Relaxed structures: In2Ge

In In2Ge, every Ge atom was replaced by Si, Sn or Bi. Each began in the structure of In2Ge, and the atoms and the lattice relaxed within its symmetry.

In2Ge (Fm-3m), relaxed in WC (GPAW):
{"group": "Fm-3m", "cell": {"a": 6.763}, "sites": [["Ge", "4a", 0, 0, 0], ["In", "8c", 0.25, 0.25, 0.25]]}

In2Ge (Fm-3m), relaxed in SCAN (VASP):
{"group": "Fm-3m", "cell": {"a": 6.794}, "sites": [["Ge", "4a", 0, 0, 0], ["In", "8c", 0.25, 0.25, 0.25]]}

In2Ge (Fm-3m), relaxed in vdW-DF-cx (SIESTA):
{"group": "Fm-3m", "cell": {"a": 6.861}, "sites": [["Ge", "4a", 0, 0, 0], ["In", "8c", 0.25, 0.25, 0.25]]}

In2Si (Fm-3m), relaxed in PBEsol (VASP):
{"group": "Fm-3m", "cell": {"a": 6.656}, "sites": [["In", "8c", 0.25, 0.25, 0.25], ["Si", "4a", 0, 0, 0]]}

In2Si (Fm-3m), relaxed in WC (GPAW):
{"group": "Fm-3m", "cell": {"a": 6.647}, "sites": [["In", "8c", 0.25, 0.25, 0.25], ["Si", "4a", 0, 0, 0]]}

In2Si (Fm-3m), relaxed in SCAN (VASP):
{"group": "Fm-3m", "cell": {"a": 6.693}, "sites": [["In", "8c", 0.25, 0.25, 0.25], ["Si", "4a", 0, 0, 0]]}

In2Si (Fm-3m), relaxed in vdW-DF-cx (SIESTA):
{"group": "Fm-3m", "cell": {"a": 6.73}, "sites": [["In", "8c", 0.25, 0.25, 0.25], ["Si", "4a", 0, 0, 0]]}

In2Sn (Fm-3m), relaxed in SCAN (VASP):
{"group": "Fm-3m", "cell": {"a": 7.139}, "sites": [["In", "8c", 0.25, 0.25, 0.25], ["Sn", "4a", 0, 0, 0]]}

In2Sn (Fm-3m), relaxed in vdW-DF-cx (SIESTA):
{"group": "Fm-3m", "cell": {"a": 7.186}, "sites": [["In", "8c", 0.25, 0.25, 0.25], ["Sn", "4a", 0, 0, 0]]}

In2Bi (Fm-3m), relaxed in r2SCAN (VASP):
{"group": "Fm-3m", "cell": {"a": 7.46}, "sites": [["Bi", "4a", 0, 0, 0], ["In", "8c", 0.25, 0.25, 0.25]]}

In2Bi (Fm-3m), relaxed in SCAN (VASP):
{"group": "Fm-3m", "cell": {"a": 7.419}, "sites": [["Bi", "4a", 0, 0, 0], ["In", "8c", 0.25, 0.25, 0.25]]}

In2Bi (Fm-3m), relaxed in vdW-DF-cx (SIESTA):
{"group": "Fm-3m", "cell": {"a": 7.46}, "sites": [["Bi", "4a", 0, 0, 0], ["In", "8c", 0.25, 0.25, 0.25]]}

In2Sn (Fm-3m), held on the lattice of In2Ge, relaxed in r2SCAN (VASP):
{"group": "Fm-3m", "cell": {"a": 6.828}, "sites": [["In", "8c", 0.25, 0.25, 0.25], ["Sn", "4a", 0, 0, 0]]}

In2Sn (Fm-3m), held on the lattice of In2Ge, relaxed in PBEsol (VASP):
{"group": "Fm-3m", "cell": {"a": 6.774}, "sites": [["In", "8c", 0.25, 0.25, 0.25], ["Sn", "4a", 0, 0, 0]]}

In2Sn (Fm-3m), held on the lattice of In2Ge, relaxed in SCAN (VASP):
{"group": "Fm-3m", "cell": {"a": 6.794}, "sites": [["In", "8c", 0.25, 0.25, 0.25], ["Sn", "4a", 0, 0, 0]]}

In2Sn (Fm-3m), held on the lattice of In2Ge, relaxed in vdW-DF-cx (SIESTA):
{"group": "Fm-3m", "cell": {"a": 6.861}, "sites": [["In", "8c", 0.25, 0.25, 0.25], ["Sn", "4a", 0, 0, 0]]}
